Relaxed structures: NiB

Hydrostatic pressure was applied to NiB. The atoms and the lattice relaxed at each pressure.

NiB (Cmcm), at 3 GPa, relaxed in PBEsol (our DFT code):
{"group": "Cmcm", "cell": {"a": 2.88, "b": 7.285, "c": 2.959}, "sites": [["B", "4c", 0, 0.4316, 0.25], ["Ni", "4c", 0, 0.1469, 0.25]]}

NiB (Cmcm), at 3 GPa, relaxed in LDA (VASP):
{"group": "Cmcm", "cell": {"a": 2.855, "b": 7.231, "c": 2.94}, "sites": [["B", "4c", 0, 0.4317, 0.25], ["Ni", "4c", 0, 0.1471, 0.25]]}

NiB (Cmcm), at 6 GPa, relaxed in PBEsol (our DFT code):
{"group": "Cmcm", "cell": {"a": 2.867, "b": 7.267, "c": 2.949}, "sites": [["B", "4c", 0, 0.4315, 0.25], ["Ni", "4c", 0, 0.147, 0.25]]}

NiB (Cmcm), at 6 GPa, relaxed in LDA (VASP):
{"group": "Cmcm", "cell": {"a": 2.843, "b": 7.214, "c": 2.931}, "sites": [["B", "4c", 0, 0.4315, 0.25], ["Ni", "4c", 0, 0.1472, 0.25]]}

NiB (Cmcm), at 9 GPa, relaxed in PBEsol (our DFT code):
{"group": "Cmcm", "cell": {"a": 2.855, "b": 7.249, "c": 2.941}, "sites": [["B", "4c", 0, 0.4314, 0.25], ["Ni", "4c", 0, 0.1471, 0.25]]}

NiB (Cmcm), at 9 GPa, relaxed in LDA (VASP):
{"group": "Cmcm", "cell": {"a": 2.832, "b": 7.198, "c": 2.922}, "sites": [["B", "4c", 0, 0.4314, 0.25], ["Ni", "4c", 0, 0.1473, 0.25]]}

NiB (Cmcm), at 12 GPa, relaxed in PBEsol (our DFT code):
{"group": "Cmcm", "cell": {"a": 2.844, "b": 7.233, "c": 2.932}, "sites": [["B", "4c", 0, 0.4312, 0.25], ["Ni", "4c", 0, 0.1472, 0.25]]}

NiB (Cmcm), at 12 GPa, relaxed in LDA (VASP):
{"group": "Cmcm", "cell": {"a": 2.822, "b": 7.183, "c": 2.914}, "sites": [["B", "4c", 0, 0.4313, 0.25], ["Ni", "4c", 0, 0.1474, 0.25]]}

NiB (Cmcm), at 12 GPa, relaxed in r2SCAN (our DFT code):
{"group": "Cmcm", "cell": {"a": 2.868, "b": 7.235, "c": 2.926}, "sites": [["B", "4c", 0, 0.4314, 0.25], ["Ni", "4c", 0, 0.1471, 0.25]]}
